Tetragonal Cs2MgSiS4 from first principles

Cs2MgSiS4 was built from K2MgGeS4 (I-42m) by replacing Ge by Si, then replacing K by Cs.

We optimised the atoms and lattice with plane-wave HSE06 in our DFT code, keeping the symmetry. For comparison we relaxed it with r2SCAN (our DFT code) and r2SCAN+D3(BJ)-ATM+SOC (our DFT code).

Computing times, on virtual CPUs of a shared AMD EPYC server
Method | k-points | One run
HSE06 (our DFT code) | 5×5×5 | 80 s on 2 CPUs
r2SCAN (our DFT code) | 5×5×5 | 32 s on 1 CPU
r2SCAN+D3(BJ)-ATM+SOC (our DFT code) | 5×5×5 | 72 s on 1 CPU
rMGGAC (VASP) | 5×5×5 | not given
DD-r2SCANH (VASP) | 3×3×3 | not given
HSE06+BSE (VASP) | 5×5×5 | not given
One run is the wall time to compute the 8-atom cell from scratch, at fixed geometry with those k-points, plus any analysis of its bands, orbitals and charges, which differs between methods. One run of DD-r2SCANH (VASP) leaves out the run for its permittivity. The time of a method with +BSE in its name includes its semilocal bands and screening, but not the run whose gap it borrows.

The formation energy's elemental references include the S8 molecule.

The crystal is tetragonal (I-42m). Its primitive cell in JSON:
{"lattice_angstrom": [[-4.1805, 4.1805, 3.3022], [4.1805, -4.1805, 3.3022], [4.1805, 4.1805, -3.3022]], "species": ["Mg", "S", "S", "S", "S", "Cs", "Cs", "Si"], "fractional": [[0.0, 0.0, 0.0], [0.4288, 0.1501, 0.0], [0.8499, 0.8499, 0.2788], [0.1501, 0.4288, 0.0], [0.5712, 0.5712, 0.7212], [0.0, 0.5, 0.5], [0.5, 0.0, 0.5], [0.5, 0.5, 0.0]]}

Mg has 4 S at 2.52 Å; Si has 4 S at 2.16 Å.

Property | HSE06 | r2SCAN | r2SCAN+D3(BJ)-ATM+SOC
Band gap (eV) | 4.48 | 3.99 | 4.03
Formation energy (eV/atom) | −1.232 | −1.337 | −1.390
Volume per atom (Å³) | 28.86 | 28.59 | 27.99
Harmonic-mean electron mass (m_e) | n/a | 0.348 | 0.350
Harmonic-mean hole mass (m_e) | n/a | n/a | 1.69

In HSE06 the gap is nearly direct. The hybrid DD-r2SCANH in the program VASP disagrees on the band gap, giving 5.62 eV. Excitons were added by the Bethe-Salpeter equation (HSE06+BSE, in VASP), on PBEsol bands moved rigidly to the gap of HSE06. The equation's k-mesh and limited bands can put its refractive index 5% off, or 10% near the absorption edge. HSE06's gap is often 1 to 3 eV too narrow in a wide-gap crystal, and about 1 eV in a thin film, which puts the excitons too low by as much, and an index up to 15% too high. In HSE06+BSE, the mean refractive index at 589 nm is 2.20.

At 0 K, HSE06 finds no imaginary vibration at the zone centre.